Relaxed structures: Ag2AuIn4

In Ag2AuIn4, every In atom was replaced by Ga, Sn or Sb. Each began in the structure of Ag2AuIn4, and the atoms and the lattice relaxed within its symmetry.

Ag2AuIn4 (C2/m), relaxed in MS-PBEl (VASP):
{"group": "C2/m", "cell": {"a": 8.004, "b": 4.164, "c": 9.949, "beta": 104.45}, "sites": [["Ag", "4i", 0.0928, 0, 0.2871], ["Au", "2a", 0, 0, 0], ["In", "4i", 0.1376, 0.5, 0.8632], ["In", "4i", 0.1857, 0, 0.5914]]}

Ag2AuIn4 (C2/m), relaxed in LDA (SIESTA):
{"group": "C2/m", "cell": {"a": 8.09, "b": 3.957, "c": 9.857, "beta": 104.65}, "sites": [["Ag", "4i", 0.0921, 0, 0.2875], ["Au", "2a", 0, 0, 0], ["In", "4i", 0.1455, 0.5, 0.8618], ["In", "4i", 0.1795, 0, 0.5903]]}

Ag2AuGa4 (C2/m), relaxed in r2SCAN (our DFT code):
{"group": "C2/m", "cell": {"a": 7.944, "b": 3.361, "c": 9.928, "beta": 104.78}, "sites": [["Ag", "4i", 0.0916, 0, 0.2917], ["Au", "2a", 0, 0, 0], ["Ga", "4i", 0.162, 0, 0.5751], ["Ga", "4i", 0.1662, 0.5, 0.865]]}

Ag2AuSn4 (C2/m), relaxed in PBEsol (our DFT code):
{"group": "C2/m", "cell": {"a": 7.748, "b": 4.474, "c": 9.838, "beta": 105.39}, "sites": [["Ag", "4i", 0.0973, 0, 0.292], ["Au", "2a", 0, 0, 0], ["Sn", "4i", 0.1226, 0.5, 0.8699], ["Sn", "4i", 0.1987, 0, 0.5964]]}

Ag2AuSb4 (C2/m), relaxed in PBEsol (our DFT code):
{"group": "C2/m", "cell": {"a": 7.833, "b": 4.565, "c": 9.786, "beta": 104.8}, "sites": [["Ag", "4i", 0.0959, 0, 0.2922], ["Au", "2a", 0, 0, 0], ["Sb", "4i", 0.1233, 0.5, 0.8684], ["Sb", "4i", 0.2031, 0, 0.6003]]}

Ag2AuSb4 (C2/m), relaxed in MS-PBEl (VASP):
{"group": "C2/m", "cell": {"a": 7.87, "b": 4.577, "c": 9.816, "beta": 104.89}, "sites": [["Ag", "4i", 0.0971, 0, 0.2932], ["Au", "2a", 0, 0, 0], ["Sb", "4i", 0.1241, 0.5, 0.8701], ["Sb", "4i", 0.2021, 0, 0.6005]]}

Ag2AuSb4 (C2/m), relaxed in LDA (SIESTA):
{"group": "C2/m", "cell": {"a": 7.84, "b": 4.557, "c": 9.723, "beta": 105.05}, "sites": [["Ag", "4i", 0.0959, 0, 0.2918], ["Au", "2a", 0, 0, 0], ["Sb", "4i", 0.123, 0.5, 0.8674], ["Sb", "4i", 0.2032, 0, 0.6023]]}

Ag2AuSb4 (C2/m), held on the lattice of Ag2AuIn4, relaxed in PBEsol (our DFT code):
{"group": "C2/m", "cell": {"a": 8.059, "b": 4.062, "c": 9.918, "beta": 104.53}, "sites": [["Ag", "4i", 0.0868, 0, 0.2866], ["Au", "2a", 0, 0, 0], ["Sb", "4i", 0.1411, 0.5, 0.864], ["Sb", "4i", 0.1905, 0, 0.5965]]}

Ag2AuSb4 (C2/m), held on the lattice of Ag2AuIn4, relaxed in r2SCAN (our DFT code):
{"group": "C2/m", "cell": {"a": 8.087, "b": 4.121, "c": 10.002, "beta": 104.37}, "sites": [["Ag", "4i", 0.0827, 0, 0.2855], ["Au", "2a", 0, 0, 0], ["Sb", "4i", 0.1413, 0.5, 0.8662], ["Sb", "4i", 0.1952, 0, 0.594]]}
